Relaxed structures from a DFT study of C on B's site in BP (F-43m)

They can include metastable forms and reference structures, such as a clean host or a free molecule. Learned potentials proposed many of the starting structures, and made any amorphous part.

A periodic cell (B26CP27, charge +1), relaxed in r2SCAN:
54
Lattice="-6.8043 0 6.8043 0 6.8043 6.8043 -6.8043 6.8043 0" pbc="T T T"
B -2.264 2.265 0.022
B -4.541 4.542 0.021
B -2.259 0.017 2.265
B -4.533 2.272 2.279
B -0.015 2.262 2.265
B -6.788 4.545 2.266
B -2.27 4.535 2.278
B -4.543 6.79 2.264
P -3.401 3.404 3.402
P -5.667 5.67 3.406
P -7.939 7.941 3.407
B -4.542 0.016 4.547
B -6.789 2.263 4.547
B -9.07 4.54 4.54
B -4.533 4.535 4.543
B -0.014 4.544 4.546
B -6.803 6.805 4.543
B -2.261 6.791 4.547
B -9.074 9.075 4.543
B -4.538 9.071 4.54
P -5.67 3.409 5.668
P -7.937 5.671 5.667
P -3.407 5.673 5.668
P -10.201 7.939 5.668
P -5.67 7.939 5.667
P -7.937 10.202 5.667
B -4.545 2.26 6.795
B -6.805 4.539 6.81
B -2.257 4.547 6.795
B -9.071 6.804 6.81
B -4.537 6.806 6.81
B -6.803 9.072 6.81
P -7.94 3.411 7.936
P -10.199 5.669 7.936
P -5.67 5.672 7.934
P -12.493 7.921 7.918
P -7.937 7.938 7.933
P -3.409 7.941 7.936
P -10.206 10.209 7.94
P -5.668 10.2 7.937
P -7.919 12.495 7.92
B -4.536 4.538 9.074
B -6.804 6.805 9.075
B -9.072 9.073 9.073
P -7.937 5.672 10.197
P -10.208 7.947 10.2
P -5.671 7.938 10.197
P -12.466 10.204 10.199
P -7.946 10.209 10.2
P -10.203 12.468 10.199
P -7.926 7.928 12.486
P -10.206 10.207 12.46
P -12.485 12.486 12.484
C -6.802 6.806 13.603

A periodic cell (B26CP27, charge -1), relaxed in r2SCAN:
54
Lattice="-6.8043 0 6.8043 0 6.8043 6.8043 -6.8043 6.8043 0" pbc="T T T"
B -2.253 2.269 0.036
B -4.536 4.552 0.036
B -4.534 2.271 2.289
B -6.797 4.556 2.266
B -9.056 6.813 2.269
P -3.394 3.411 3.409
P -5.657 5.677 3.39
P -7.935 7.949 3.39
B -6.796 6.813 4.538
B -6.787 2.262 4.567
B -9.061 4.549 4.55
B -4.53 4.543 4.552
B -11.346 6.821 4.566
B -2.246 6.806 4.567
B -9.062 9.082 4.551
B -4.532 9.077 4.55
B -6.806 11.363 4.567
P -5.649 3.407 5.672
P -7.931 5.679 5.671
P -3.39 5.667 5.67
P -5.662 7.946 5.672
P -10.203 7.958 5.67
P -7.944 10.219 5.671
B -6.791 4.542 6.814
C -13.598 6.813 6.814
B -9.067 6.819 6.815
B -4.525 6.807 6.814
B -11.335 9.076 6.821
B -6.802 9.084 6.814
B -9.06 11.354 6.822
P -7.93 3.411 7.946
P -10.198 5.68 7.947
P -5.658 5.676 7.938
P -3.396 7.945 7.947
P -12.439 7.963 7.907
P -7.934 7.95 7.938
P -10.199 10.215 7.94
P -5.662 10.214 7.946
P -7.955 12.468 7.904
B -9.059 4.551 9.092
B -11.34 6.813 9.075
B -6.797 6.812 9.085
B -13.601 9.07 9.071
B -9.065 9.086 9.088
B -11.332 11.345 9.088
P -7.934 5.677 10.21
P -5.659 7.948 10.21
P -10.2 7.951 10.207
P -12.464 10.212 10.209
P -7.933 10.218 10.209
P -10.197 12.479 10.207
P -7.918 7.925 12.493
P -10.198 10.215 12.474
P -12.477 12.504 12.492

A periodic cell (B26CP27, atomic moments summing to 0.3 μB), relaxed in r2SCAN:
54
Lattice="-6.8043 0 6.8043 0 6.8043 6.8043 -6.8043 6.8043 0" pbc="T T T"
B -2.261 2.263 0.023
B -4.542 4.544 0.023
B -2.259 0.008 2.263
B -4.537 2.267 2.279
B -0.006 2.259 2.261
B -6.796 4.547 2.261
B -2.267 4.539 2.279
B -4.544 6.798 2.263
P -3.402 3.403 3.402
P -5.666 5.67 3.396
P -7.941 7.941 3.396
B -9.069 4.54 4.541
B -4.534 4.536 4.544
B -6.804 6.806 4.536
B -9.073 9.075 4.544
B -4.538 9.07 4.541
B -4.546 0.012 4.553
B -6.792 2.259 4.553
B -0.011 4.548 4.553
B -2.257 6.794 4.553
P -5.664 3.404 5.666
P -7.937 5.672 5.665
P -3.401 5.667 5.666
P -10.206 7.944 5.666
P -5.67 7.938 5.666
P -7.943 10.207 5.666
C -6.803 0.001 6.802
B -6.802 4.536 6.808
B -9.072 6.807 6.808
B -4.535 6.803 6.809
B -11.345 9.068 6.807
B -6.806 9.074 6.808
B -9.066 11.347 6.807
P -7.938 3.407 7.938
P -10.202 5.672 7.937
P -5.669 5.67 7.933
P -12.468 7.941 7.906
P -7.939 7.94 7.932
P -3.405 7.939 7.937
P -10.206 10.208 7.938
P -5.669 10.204 7.938
P -7.944 12.474 7.906
B -6.804 6.805 9.077
B -9.071 9.075 9.077
B -11.34 11.341 9.077
P -7.939 5.67 10.2
P -10.208 7.945 10.199
P -5.669 7.94 10.2
P -12.469 10.204 10.2
P -7.942 10.211 10.2
P -10.203 12.47 10.199
P -7.924 7.922 12.486
P -10.206 10.207 12.464
P -12.487 12.493 12.486

A periodic cell (B63CP64, atomic moments summing to 0.3 μB), relaxed in r2SCAN:
128
Lattice="-9.0723 0 9.0723 0 9.0723 9.0723 -9.0723 9.0723 0" pbc="T T T"
B -2.254 2.252 0.014
B -4.537 4.535 0.004
B -6.815 6.815 0.009
B -2.26 0.003 2.259
B -4.537 2.266 2.271
B -0.01 2.253 2.255
B -6.803 4.534 2.27
B -2.268 4.533 2.27
B -9.067 6.816 2.258
B -4.536 6.801 2.27
B -6.816 9.06 2.256
P -3.402 3.402 3.403
P -5.67 5.67 3.403
P -7.938 7.939 3.401
P -10.211 10.209 3.399
B -6.803 2.266 4.537
B -9.069 4.534 4.537
B -4.536 4.533 4.537
B -11.34 6.805 4.536
B -6.804 6.802 4.536
B -2.268 6.801 4.539
B -13.608 9.07 4.538
B -9.074 9.072 4.534
B -4.536 9.067 4.538
B -11.341 11.338 4.537
B -6.806 11.338 4.536
B -9.075 13.607 4.539
P -5.669 3.403 5.671
P -7.938 5.671 5.67
P -3.403 5.67 5.671
P -10.207 7.941 5.67
P -5.67 7.938 5.67
P -12.474 10.208 5.67
P -7.94 10.207 5.671
P -10.208 12.475 5.67
B -6.814 0.005 6.817
B -9.06 2.252 6.822
B -11.339 4.533 6.807
B -6.804 4.534 6.805
B -2.269 4.534 6.804
B -13.61 6.806 6.807
B -9.071 6.802 6.804
B -4.536 6.801 6.805
B -0.007 6.817 6.819
B -11.341 9.071 6.804
B -6.804 9.07 6.805
B -2.256 9.058 6.82
B -13.606 11.338 6.804
B -9.073 11.339 6.805
B -4.535 11.338 6.808
B -6.807 13.609 6.808
P -7.934 3.404 7.938
P -10.205 5.672 7.939
P -5.67 5.67 7.939
P -12.474 7.941 7.939
P -7.938 7.939 7.939
P -3.402 7.936 7.938
P -14.745 10.212 7.935
P -10.207 10.208 7.939
P -5.671 10.207 7.94
P -12.475 12.476 7.938
P -7.939 12.476 7.94
P -10.211 14.747 7.937
C -9.071 0.005 9.074
B -6.817 2.254 9.064
B -9.071 4.532 9.074
B -11.34 6.802 9.074
B -6.803 6.802 9.072
B -2.26 6.814 9.068
B -13.611 9.072 9.072
B -9.072 9.071 9.073
B -4.533 9.071 9.075
B -11.341 11.34 9.073
B -6.804 11.339 9.074
B -13.608 13.607 9.072
B -9.073 13.612 9.073
P -10.208 3.404 10.209
P -12.474 5.671 10.207
P -7.938 5.672 10.206
P -14.742 7.938 10.208
P -10.206 7.939 10.207
P -5.67 7.94 10.207
P -17.023 10.197 10.189
P -12.474 10.208 10.206
P -7.938 10.208 10.207
P -3.401 10.209 10.211
P -14.749 12.47 10.209
P -10.207 12.477 10.206
P -5.671 12.475 10.208
P -7.936 14.747 10.209
P -12.467 14.751 10.21
P -10.207 17.027 10.201
B -9.073 6.802 11.342
B -11.341 9.07 11.342
B -6.803 9.071 11.342
B -13.609 11.339 11.34
B -9.072 11.34 11.341
B -15.877 13.606 11.341
B -11.339 13.609 11.34
B -13.607 15.877 11.342
P -10.207 5.671 12.476
P -12.475 7.939 12.476
P -7.938 7.941 12.476
P -14.749 10.211 12.468
P -10.205 10.207 12.475
P -5.67 10.207 12.476
P -17.009 12.47 12.469
P -12.474 12.476 12.476
P -7.938 12.476 12.476
P -14.744 14.747 12.476
P -10.209 14.752 12.467
P -12.47 17.013 12.471
B -6.806 6.806 13.613
B -9.071 9.071 13.613
B -11.338 11.338 13.612
B -13.608 13.608 13.61
P -10.208 7.938 14.744
P -7.934 10.21 14.745
P -14.743 12.477 14.744
P -12.475 14.745 14.744
P -14.749 17.014 14.75
P -12.467 10.21 14.751
P -10.207 12.468 14.751
P -17.01 14.753 14.753
P -10.19 10.193 17.031
P -12.468 12.47 17.01
P -14.751 14.752 17.009
P -17.015 17.031 17.017

A periodic cell (B63CP64, charge +1), relaxed in r2SCAN:
128
Lattice="-9.0723 0 9.0723 0 9.0723 9.0723 -9.0723 9.0723 0" pbc="T T T"
B -2.258 2.257 0.014
B -4.536 4.536 0.005
B -6.815 6.815 0.014
B -2.259 0.015 2.258
B -4.538 2.272 2.271
B -0.015 2.258 2.257
B -6.802 4.535 2.27
B -2.271 4.538 2.27
B -9.059 6.816 2.256
B -4.535 6.802 2.27
B -6.817 9.058 2.255
P -3.403 3.403 3.403
P -5.671 5.671 3.402
P -7.939 7.939 3.407
P -10.208 10.207 3.408
B -4.536 0.007 4.536
B -6.8 2.273 4.533
B -2.271 2.272 4.537
B -9.067 4.537 4.536
B -4.537 4.538 4.535
B -0.006 4.536 4.536
B -11.339 6.805 4.536
B -6.803 6.803 4.537
B -2.272 6.801 4.534
B -9.074 9.072 4.539
B -4.537 9.068 4.536
B -6.806 11.339 4.536
P -5.669 3.405 5.669
P -7.939 5.673 5.672
P -3.404 5.67 5.67
P -10.208 7.937 5.672
P -5.673 7.939 5.671
P -12.472 10.207 5.672
P -7.938 10.206 5.671
P -10.206 12.472 5.672
B -6.813 0.016 6.812
B -9.057 2.257 6.814
B -4.534 2.273 6.8
B -11.339 4.537 6.805
B -6.802 4.539 6.801
B -2.272 4.535 6.801
B -13.608 6.805 6.805
B -9.073 6.805 6.805
B -4.539 6.802 6.801
B -0.015 6.815 6.814
B -11.34 9.073 6.805
B -6.806 9.072 6.805
B -2.256 9.057 6.816
B -9.072 11.339 6.805
B -4.536 11.339 6.805
B -6.805 13.608 6.805
P -7.937 3.409 7.936
P -10.207 5.671 7.938
P -5.673 5.673 7.939
P -12.473 7.937 7.937
P -7.939 7.939 7.939
P -3.409 7.937 7.937
P -14.735 10.208 7.936
P -10.206 10.206 7.939
P -5.671 10.206 7.938
P -12.473 12.473 7.939
P -7.937 12.472 7.937
P -10.207 14.735 7.937
B -6.815 2.257 9.056
B -9.072 4.539 9.072
B -4.537 4.537 9.066
B -11.34 6.805 9.073
B -6.806 6.806 9.072
B -2.257 6.815 9.057
B -13.606 9.073 9.071
B -9.073 9.073 9.072
B -4.539 9.072 9.073
B -11.34 11.34 9.072
B -6.805 11.339 9.072
B -9.073 13.605 9.072
C -9.072 18.142 9.071
P -10.207 3.409 10.207
P -12.473 5.671 10.206
P -7.938 5.671 10.207
P -14.736 7.938 10.206
P -10.206 7.939 10.206
P -5.672 7.937 10.207
P -17.03 10.189 10.186
P -12.474 10.207 10.207
P -7.939 10.206 10.206
P -3.409 10.207 10.207
P -14.747 12.469 10.21
P -10.208 12.473 10.207
P -5.672 12.473 10.206
P -12.47 14.747 10.21
P -7.938 14.735 10.206
P -10.19 17.03 10.188
B -6.805 4.536 11.339
B -9.073 6.805 11.339
B -4.536 6.805 11.339
B -11.34 9.072 11.34
B -6.805 9.073 11.339
B -13.609 11.34 11.339
B -9.073 11.34 11.34
B -11.34 13.609 11.339
P -10.206 5.671 12.473
P -12.473 7.939 12.473
P -7.937 7.937 12.473
P -14.749 10.21 12.468
P -10.207 10.206 12.473
P -5.672 10.206 12.472
P -17.006 12.47 12.469
P -12.475 12.474 12.475
P -7.94 12.473 12.472
P -14.742 14.741 12.475
P -10.211 14.748 12.469
P -12.471 17.005 12.47
B -6.805 6.805 13.608
B -9.072 9.072 13.606
B -11.339 11.339 13.609
B -13.608 13.608 13.608
P -10.207 7.937 14.734
P -12.469 10.21 14.748
P -7.936 10.208 14.734
P -14.742 12.474 14.741
P -10.21 12.469 14.747
P -17.006 14.747 14.747
P -12.475 14.74 14.741
P -14.746 17.005 14.746
P -10.187 10.189 17.029
P -12.469 12.469 17.005
P -14.747 14.747 17.005
P -17.026 17.029 17.025

A periodic cell (B26CP27, charge +1), relaxed in HSE06:
54
Lattice="-6.8043 0 6.8043 0 6.8043 6.8043 -6.8043 6.8043 0" pbc="T T T"
B -2.264 2.265 0.022
B -4.541 4.542 0.021
B -2.259 0.017 2.265
B -4.533 2.272 2.279
B -0.015 2.262 2.265
B -6.788 4.545 2.266
B -2.27 4.535 2.278
B -4.543 6.79 2.264
P -3.401 3.404 3.402
P -5.667 5.67 3.406
P -7.939 7.941 3.407
B -4.542 0.016 4.547
B -6.789 2.263 4.547
B -9.07 4.54 4.54
B -4.533 4.535 4.543
B -0.014 4.544 4.546
B -6.803 6.805 4.543
B -2.261 6.791 4.547
B -9.074 9.075 4.543
B -4.538 9.071 4.54
P -5.67 3.409 5.668
P -7.937 5.671 5.667
P -3.407 5.673 5.668
P -10.201 7.939 5.668
P -5.67 7.939 5.667
P -7.937 10.202 5.667
B -4.545 2.26 6.795
B -6.805 4.539 6.81
B -2.257 4.547 6.795
B -9.071 6.804 6.81
B -4.537 6.806 6.81
B -6.803 9.072 6.81
P -7.94 3.411 7.936
P -10.199 5.669 7.936
P -5.67 5.672 7.934
P -12.493 7.921 7.918
P -7.937 7.938 7.933
P -3.409 7.941 7.936
P -10.206 10.209 7.94
P -5.668 10.2 7.937
P -7.919 12.495 7.92
B -4.536 4.538 9.074
B -6.804 6.805 9.075
B -9.072 9.073 9.073
P -7.937 5.672 10.197
P -10.208 7.947 10.2
P -5.671 7.938 10.197
P -12.466 10.204 10.199
P -7.946 10.209 10.2
P -10.203 12.468 10.199
P -7.926 7.928 12.486
P -10.206 10.207 12.46
P -12.485 12.486 12.484
C -6.802 6.806 13.603

A periodic cell (B26CP27, net moment 1 μB), relaxed in HSE06:
54
Lattice="-6.8043 0 6.8043 0 6.8043 6.8043 -6.8043 6.8043 0" pbc="T T T"
B -2.261 2.263 0.023
B -4.542 4.544 0.023
B -2.259 0.008 2.263
B -4.537 2.267 2.279
B -0.006 2.259 2.261
B -6.796 4.547 2.261
B -2.267 4.539 2.279
B -4.544 6.798 2.263
P -3.402 3.403 3.402
P -5.666 5.67 3.396
P -7.941 7.941 3.396
B -9.069 4.54 4.541
B -4.534 4.536 4.544
B -6.804 6.806 4.536
B -9.073 9.075 4.544
B -4.538 9.07 4.541
B -4.546 0.012 4.553
B -6.792 2.259 4.553
B -0.011 4.548 4.553
B -2.257 6.794 4.553
P -5.664 3.404 5.666
P -7.937 5.672 5.665
P -3.401 5.667 5.666
P -10.206 7.944 5.666
P -5.67 7.938 5.666
P -7.943 10.207 5.666
C -6.803 0.001 6.802
B -6.802 4.536 6.808
B -9.072 6.807 6.808
B -4.535 6.803 6.809
B -11.345 9.068 6.807
B -6.806 9.074 6.808
B -9.066 11.347 6.807
P -7.938 3.407 7.938
P -10.202 5.672 7.937
P -5.669 5.67 7.933
P -12.468 7.941 7.906
P -7.939 7.94 7.932
P -3.405 7.939 7.937
P -10.206 10.208 7.938
P -5.669 10.204 7.938
P -7.944 12.474 7.906
B -6.804 6.805 9.077
B -9.071 9.075 9.077
B -11.34 11.341 9.077
P -7.939 5.67 10.2
P -10.208 7.945 10.199
P -5.669 7.94 10.2
P -12.469 10.204 10.2
P -7.942 10.211 10.2
P -10.203 12.47 10.199
P -7.924 7.922 12.486
P -10.206 10.207 12.464
P -12.487 12.493 12.486

A periodic cell (B26CP27, charge -1), relaxed in HSE06:
54
Lattice="-6.8043 0 6.8043 0 6.8043 6.8043 -6.8043 6.8043 0" pbc="T T T"
B -2.253 2.269 0.036
B -4.536 4.552 0.036
B -4.534 2.271 2.289
B -6.797 4.556 2.266
B -9.056 6.813 2.269
P -3.394 3.411 3.409
P -5.657 5.677 3.39
P -7.935 7.949 3.39
B -6.796 6.813 4.538
B -6.787 2.262 4.567
B -9.061 4.549 4.55
B -4.53 4.543 4.552
B -11.346 6.821 4.566
B -2.246 6.806 4.567
B -9.062 9.082 4.551
B -4.532 9.077 4.55
B -6.806 11.363 4.567
P -5.649 3.407 5.672
P -7.931 5.679 5.671
P -3.39 5.667 5.67
P -5.662 7.946 5.672
P -10.203 7.958 5.67
P -7.944 10.219 5.671
B -6.791 4.542 6.814
C -13.598 6.813 6.814
B -9.067 6.819 6.815
B -4.525 6.807 6.814
B -11.335 9.076 6.821
B -6.802 9.084 6.814
B -9.06 11.354 6.822
P -7.93 3.411 7.946
P -10.198 5.68 7.947
P -5.658 5.676 7.938
P -3.396 7.945 7.947
P -12.439 7.963 7.907
P -7.934 7.95 7.938
P -10.199 10.215 7.94
P -5.662 10.214 7.946
P -7.955 12.468 7.904
B -9.059 4.551 9.092
B -11.34 6.813 9.075
B -6.797 6.812 9.085
B -13.601 9.07 9.071
B -9.065 9.086 9.088
B -11.332 11.345 9.088
P -7.934 5.677 10.21
P -5.659 7.948 10.21
P -10.2 7.951 10.207
P -12.464 10.212 10.209
P -7.933 10.218 10.209
P -10.197 12.479 10.207
P -7.918 7.925 12.493
P -10.198 10.215 12.474
P -12.477 12.504 12.492

A periodic cell (B26CP27, charge +1), relaxed in DD-RSH-CAM:
54
Lattice="-6.8043 0 6.8043 0 6.8043 6.8043 -6.8043 6.8043 0" pbc="T T T"
B -2.264 2.265 0.022
B -4.541 4.542 0.021
B -2.259 0.017 2.265
B -4.533 2.272 2.279
B -0.015 2.262 2.265
B -6.788 4.545 2.266
B -2.27 4.535 2.278
B -4.543 6.79 2.264
P -3.401 3.404 3.402
P -5.667 5.67 3.406
P -7.939 7.941 3.407
B -4.542 0.016 4.547
B -6.789 2.263 4.547
B -9.07 4.54 4.54
B -4.533 4.535 4.543
B -0.014 4.544 4.546
B -6.803 6.805 4.543
B -2.261 6.791 4.547
B -9.074 9.075 4.543
B -4.538 9.071 4.54
P -5.67 3.409 5.668
P -7.937 5.671 5.667
P -3.407 5.673 5.668
P -10.201 7.939 5.668
P -5.67 7.939 5.667
P -7.937 10.202 5.667
B -4.545 2.26 6.795
B -6.805 4.539 6.81
B -2.257 4.547 6.795
B -9.071 6.804 6.81
B -4.537 6.806 6.81
B -6.803 9.072 6.81
P -7.94 3.411 7.936
P -10.199 5.669 7.936
P -5.67 5.672 7.934
P -12.493 7.921 7.918
P -7.937 7.938 7.933
P -3.409 7.941 7.936
P -10.206 10.209 7.94
P -5.668 10.2 7.937
P -7.919 12.495 7.92
B -4.536 4.538 9.074
B -6.804 6.805 9.075
B -9.072 9.073 9.073
P -7.937 5.672 10.197
P -10.208 7.947 10.2
P -5.671 7.938 10.197
P -12.466 10.204 10.199
P -7.946 10.209 10.2
P -10.203 12.468 10.199
P -7.926 7.928 12.486
P -10.206 10.207 12.46
P -12.485 12.486 12.484
C -6.802 6.806 13.603

A periodic cell (B26CP27, net moment 1 μB), relaxed in DD-RSH-CAM:
54
Lattice="-6.8043 0 6.8043 0 6.8043 6.8043 -6.8043 6.8043 0" pbc="T T T"
B -2.261 2.263 0.023
B -4.542 4.544 0.023
B -2.259 0.008 2.263
B -4.537 2.267 2.279
B -0.006 2.259 2.261
B -6.796 4.547 2.261
B -2.267 4.539 2.279
B -4.544 6.798 2.263
P -3.402 3.403 3.402
P -5.666 5.67 3.396
P -7.941 7.941 3.396
B -9.069 4.54 4.541
B -4.534 4.536 4.544
B -6.804 6.806 4.536
B -9.073 9.075 4.544
B -4.538 9.07 4.541
B -4.546 0.012 4.553
B -6.792 2.259 4.553
B -0.011 4.548 4.553
B -2.257 6.794 4.553
P -5.664 3.404 5.666
P -7.937 5.672 5.665
P -3.401 5.667 5.666
P -10.206 7.944 5.666
P -5.67 7.938 5.666
P -7.943 10.207 5.666
C -6.803 0.001 6.802
B -6.802 4.536 6.808
B -9.072 6.807 6.808
B -4.535 6.803 6.809
B -11.345 9.068 6.807
B -6.806 9.074 6.808
B -9.066 11.347 6.807
P -7.938 3.407 7.938
P -10.202 5.672 7.937
P -5.669 5.67 7.933
P -12.468 7.941 7.906
P -7.939 7.94 7.932
P -3.405 7.939 7.937
P -10.206 10.208 7.938
P -5.669 10.204 7.938
P -7.944 12.474 7.906
B -6.804 6.805 9.077
B -9.071 9.075 9.077
B -11.34 11.341 9.077
P -7.939 5.67 10.2
P -10.208 7.945 10.199
P -5.669 7.94 10.2
P -12.469 10.204 10.2
P -7.942 10.211 10.2
P -10.203 12.47 10.199
P -7.924 7.922 12.486
P -10.206 10.207 12.464
P -12.487 12.493 12.486

A periodic cell (B26CP27, charge -1), relaxed in DD-RSH-CAM:
54
Lattice="-6.8043 0 6.8043 0 6.8043 6.8043 -6.8043 6.8043 0" pbc="T T T"
B -2.253 2.269 0.036
B -4.536 4.552 0.036
B -4.534 2.271 2.289
B -6.797 4.556 2.266
B -9.056 6.813 2.269
P -3.394 3.411 3.409
P -5.657 5.677 3.39
P -7.935 7.949 3.39
B -6.796 6.813 4.538
B -6.787 2.262 4.567
B -9.061 4.549 4.55
B -4.53 4.543 4.552
B -11.346 6.821 4.566
B -2.246 6.806 4.567
B -9.062 9.082 4.551
B -4.532 9.077 4.55
B -6.806 11.363 4.567
P -5.649 3.407 5.672
P -7.931 5.679 5.671
P -3.39 5.667 5.67
P -5.662 7.946 5.672
P -10.203 7.958 5.67
P -7.944 10.219 5.671
B -6.791 4.542 6.814
C -13.598 6.813 6.814
B -9.067 6.819 6.815
B -4.525 6.807 6.814
B -11.335 9.076 6.821
B -6.802 9.084 6.814
B -9.06 11.354 6.822
P -7.93 3.411 7.946
P -10.198 5.68 7.947
P -5.658 5.676 7.938
P -3.396 7.945 7.947
P -12.439 7.963 7.907
P -7.934 7.95 7.938
P -10.199 10.215 7.94
P -5.662 10.214 7.946
P -7.955 12.468 7.904
B -9.059 4.551 9.092
B -11.34 6.813 9.075
B -6.797 6.812 9.085
B -13.601 9.07 9.071
B -9.065 9.086 9.088
B -11.332 11.345 9.088
P -7.934 5.677 10.21
P -5.659 7.948 10.21
P -10.2 7.951 10.207
P -12.464 10.212 10.209
P -7.933 10.218 10.209
P -10.197 12.479 10.207
P -7.918 7.925 12.493
P -10.198 10.215 12.474
P -12.477 12.504 12.492
